Relaxed structures: Hf

In pure Hf, a fraction x of the Hf atoms was replaced by Ti. Every composition used one cell of 4 atoms, and the atoms and the lattice relaxed.

Hf (Cmcm), relaxed in PBE (VASP):
{"group": "Cmcm", "cell": {"a": 3.198, "b": 5.547, "c": 5.059}, "sites": [["Hf", "4c", 0, 0.3336, 0.75]]}

Hf3Ti (Imm2), relaxed in PBE (VASP):
{"group": "Imm2", "cell": {"a": 3.15, "b": 9.914, "c": 5.441}, "sites": [["Hf", "2a", 0, 0, 0.6746], ["Hf", "4d", 0, 0.2456, 0.3319], ["Ti", "2b", 0, 0.5, 0.6615]]}

HfTi (C2/m), relaxed in PBE (VASP):
{"group": "C2/m", "cell": {"a": 11.038, "b": 3.101, "c": 5.286, "beta": 118.06}, "sites": [["Hf", "4i", 0.1213, 0, 0.7983], ["Ti", "4i", 0.1301, 0.5, 0.2975]]}

HfTi3 (Imm2), relaxed in PBE (VASP):
{"group": "Imm2", "cell": {"a": 3.027, "b": 9.501, "c": 5.192}, "sites": [["Hf", "2b", 0, 0.5, 0.3259], ["Ti", "2a", 0, 0, 0.3346], ["Ti", "4d", 0, 0.2539, 0.6698]]}
